Relaxed structures: PbBr2

The amount of Sb in a sheet of PbBr2 was varied, by putting it in place of one Pb atom in cells of 48, 27 and 12 atoms. In each cell the atoms and the in-plane lattice relaxed.

Sb substituting for Pb in a sheet of PbBr2, 6.25% Sb, spin-polarized, relaxed in PBE:
48
Lattice="18.0421 0 0 -9.0211 15.6249 0 0 0 16.3911" pbc="T T F"
Br 6.77 1.309 6.535
Br 11.272 1.309 6.535
Br -2.264 9.114 6.535
Br 2.264 9.114 6.535
Br -4.515 13.014 6.535
Br 0 13.021 6.521
Br 4.515 13.014 6.535
Br 2.162 1.356 6.643
Br 15.88 1.356 6.643
Br 0 5.1 6.643
Br 4.522 5.215 6.554
Br 9.021 5.217 6.557
Br 13.521 5.215 6.554
Br 6.774 9.11 6.557
Br 11.269 9.11 6.557
Br 9.021 13.008 6.554
Sb 0 2.604 8.197
Pb 4.545 2.604 8.197
Pb 9.021 2.604 8.197
Pb 13.497 2.604 8.197
Pb -2.273 6.54 8.197
Pb 2.273 6.54 8.197
Pb 6.772 6.514 8.213
Pb 11.27 6.514 8.213
Pb -4.511 10.417 8.197
Pb 0 10.424 8.18
Pb 4.511 10.417 8.197
Pb 9.021 10.409 8.213
Pb -6.748 14.293 8.197
Pb -2.249 14.319 8.18
Pb 2.249 14.319 8.18
Pb 6.748 14.293 8.197
Br 0 0.108 9.75
Br -2.162 3.852 9.75
Br 2.162 3.852 9.75
Br 0 7.825 9.839
Br -2.248 11.723 9.836
Br 2.248 11.723 9.836
Br -4.5 15.619 9.839
Br 0 15.616 9.836
Br 4.5 15.619 9.839
Br 6.77 3.899 9.858
Br 11.272 3.899 9.858
Br -4.506 7.82 9.858
Br 4.506 7.82 9.858
Br 9.021 7.812 9.872
Br -6.758 11.719 9.858
Br 6.758 11.719 9.858

Sb substituting for Pb in a sheet of PbBr2, 11.1% Sb, spin-polarized, relaxed in PBE:
27
Lattice="13.5697 0 0 -6.7849 11.7517 0 0 0 16.3911" pbc="T T F"
Br 6.785 1.312 6.541
Br -2.267 9.137 6.541
Br 2.267 9.137 6.541
Br 4.533 5.228 6.559
Br 9.037 5.228 6.559
Br 6.785 9.129 6.559
Br 2.172 1.357 6.65
Br 11.397 1.357 6.65
Br 0 5.12 6.65
Sb 0 2.611 8.197
Pb 4.548 2.611 8.197
Pb 9.021 2.611 8.197
Pb 6.785 6.529 8.202
Pb -2.274 6.551 8.197
Pb 2.274 6.551 8.197
Pb -4.511 10.424 8.197
Pb 0 10.446 8.191
Pb 4.511 10.424 8.197
Br 0 0.103 9.743
Br -2.172 3.866 9.743
Br 2.172 3.866 9.743
Br 0 7.845 9.834
Br -2.252 11.746 9.834
Br 2.252 11.746 9.834
Br 6.785 3.911 9.852
Br -4.518 7.838 9.852
Br 4.518 7.838 9.852

Sb substituting for Pb in a sheet of PbBr2, 25% Sb, spin-polarized, relaxed in PBE:
12
Lattice="9.1675 -0.2287 0 -4.7819 7.8248 0 0 0 16.3911" pbc="T T F"
Br 2.615 1.024 6.378
Br 6.98 1.215 6.649
Br -0.151 4.967 6.646
Br 4.361 5.074 6.555
Pb 4.53 2.446 8.195
Sb -0.048 2.557 8.21
Pb 2.139 6.357 8.214
Pb -2.443 6.474 8.189
Br 0.072 0.158 9.764
Br 2.089 3.655 9.768
Br -0.111 7.656 9.847
Br 6.439 3.881 10.011
